Relaxed structures: Sc3TiSn2N2

In Sc3TiSn2N2, every Ti atom was replaced by Mo or Hf. Each began in the structure of Sc3TiSn2N2, and the atoms and the lattice relaxed within its symmetry.

Sc3TiSn2N2 (P3m1), relaxed in BEEF-vdW (VASP):
{"group": "P3m1", "cell": {"a": 3.263, "c": 14.327}, "sites": [["N", "1c", "2/3", "1/3", 0.4264], ["N", "1c", "2/3", "1/3", 0.917], ["Sc", "1a", 0, 0, 0.3435], ["Sc", "1a", 0, 0, 0.9995], ["Sc", "1b", "1/3", "2/3", 0.5106], ["Sn", "1a", 0, 0, 0.6818], ["Sn", "1b", "1/3", "2/3", 0.1718], ["Ti", "1b", "1/3", "2/3", 0.8422]]}

Sc3TiSn2N2 (P3m1), relaxed in MS2 (VASP):
{"group": "P3m1", "cell": {"a": 3.241, "c": 14.21}, "sites": [["N", "1c", "2/3", "1/3", 0.4267], ["N", "1c", "2/3", "1/3", 0.9165], ["Sc", "1a", 0, 0, 0.0004], ["Sc", "1a", 0, 0, 0.3422], ["Sc", "1b", "1/3", "2/3", 0.5123], ["Sn", "1a", 0, 0, 0.6825], ["Sn", "1b", "1/3", "2/3", 0.1717], ["Ti", "1b", "1/3", "2/3", 0.8405]]}

Sc3MoSn2N2 (P3m1), relaxed in PBEsol (our DFT code):
{"group": "P3m1", "cell": {"a": 3.226, "c": 14.023}, "sites": [["Mo", "1b", "1/3", "2/3", 0.8406], ["N", "1c", "2/3", "1/3", 0.4273], ["N", "1c", "2/3", "1/3", 0.9171], ["Sc", "1a", 0, 0, 0.3438], ["Sc", "1a", 0, 0, 0.9957], ["Sc", "1b", "1/3", "2/3", 0.5124], ["Sn", "1a", 0, 0, 0.6849], ["Sn", "1b", "1/3", "2/3", 0.1709]]}

Sc3MoSn2N2 (P3m1), relaxed in BEEF-vdW (VASP):
{"group": "P3m1", "cell": {"a": 3.276, "c": 14.198}, "sites": [["Mo", "1b", "1/3", "2/3", 0.8406], ["N", "1c", "2/3", "1/3", 0.427], ["N", "1c", "2/3", "1/3", 0.9181], ["Sc", "1a", 0, 0, 0.3438], ["Sc", "1a", 0, 0, 0.9952], ["Sc", "1b", "1/3", "2/3", 0.5123], ["Sn", "1a", 0, 0, 0.6847], ["Sn", "1b", "1/3", "2/3", 0.1709]]}

Sc3MoSn2N2 (P3m1), relaxed in MS2 (VASP):
{"group": "P3m1", "cell": {"a": 3.252, "c": 14.09}, "sites": [["Mo", "1b", "1/3", "2/3", 0.8393], ["N", "1c", "2/3", "1/3", 0.427], ["N", "1c", "2/3", "1/3", 0.9177], ["Sc", "1a", 0, 0, 0.3423], ["Sc", "1a", 0, 0, 0.9961], ["Sc", "1b", "1/3", "2/3", 0.514], ["Sn", "1a", 0, 0, 0.6857], ["Sn", "1b", "1/3", "2/3", 0.1706]]}

Sc3HfSn2N2 (P3m1), relaxed in PBEsol (our DFT code):
{"group": "P3m1", "cell": {"a": 3.257, "c": 14.322}, "sites": [["Hf", "1b", "1/3", "2/3", 0.8401], ["N", "1c", "2/3", "1/3", 0.4244], ["N", "1c", "2/3", "1/3", 0.9244], ["Sc", "1a", 0, 0, 0.0057], ["Sc", "1a", 0, 0, 0.343], ["Sc", "1b", "1/3", "2/3", 0.5068], ["Sn", "1a", 0, 0, 0.6739], ["Sn", "1b", "1/3", "2/3", 0.1743]]}

Sc3HfSn2N2 (P3m1), relaxed in BEEF-vdW (VASP):
{"group": "P3m1", "cell": {"a": 3.303, "c": 14.493}, "sites": [["Hf", "1b", "1/3", "2/3", 0.8403], ["N", "1c", "2/3", "1/3", 0.4244], ["N", "1c", "2/3", "1/3", 0.9241], ["Sc", "1a", 0, 0, 0.0057], ["Sc", "1a", 0, 0, 0.343], ["Sc", "1b", "1/3", "2/3", 0.5069], ["Sn", "1a", 0, 0, 0.6741], ["Sn", "1b", "1/3", "2/3", 0.1742]]}

Sc3HfSn2N2 (P3m1), relaxed in MS2 (VASP):
{"group": "P3m1", "cell": {"a": 3.276, "c": 14.378}, "sites": [["Hf", "1b", "1/3", "2/3", 0.8395], ["N", "1c", "2/3", "1/3", 0.4244], ["N", "1c", "2/3", "1/3", 0.9231], ["Sc", "1a", 0, 0, 0.0063], ["Sc", "1a", 0, 0, 0.3417], ["Sc", "1b", "1/3", "2/3", 0.5086], ["Sn", "1a", 0, 0, 0.6751], ["Sn", "1b", "1/3", "2/3", 0.1739]]}
